Relaxed structures: Mo

Biaxial strain was applied to pure Mo in the (001) plane. Positive strain is tensile. The atoms and the rest of the lattice relaxed, so that the only stress is the imposed one.

Mo (Im-3m), +0.8% biaxial strain in the (001) plane, relaxed in PBE (Quantum ESPRESSO):
{"group": "I4/mmm", "cell": {"a": 3.183, "c": 3.143}, "sites": [["Mo", "2a", 0, 0, 0]]}

Mo (Im-3m), +1.6% biaxial strain in the (001) plane, relaxed in PBE (Quantum ESPRESSO):
{"group": "I4/mmm", "cell": {"a": 3.209, "c": 3.127}, "sites": [["Mo", "2a", 0, 0, 0]]}

Mo (Im-3m), +2.4% biaxial strain in the (001) plane, relaxed in PBE (Quantum ESPRESSO):
{"group": "I4/mmm", "cell": {"a": 3.234, "c": 3.111}, "sites": [["Mo", "2a", 0, 0, 0]]}

Mo (Im-3m), +2.4% biaxial strain in the (001) plane, other dimensions held, relaxed in PBE (Quantum ESPRESSO):
{"group": "I4/mmm", "cell": {"a": 3.234, "c": 3.158}, "sites": [["Mo", "2a", 0, 0, 0]]}
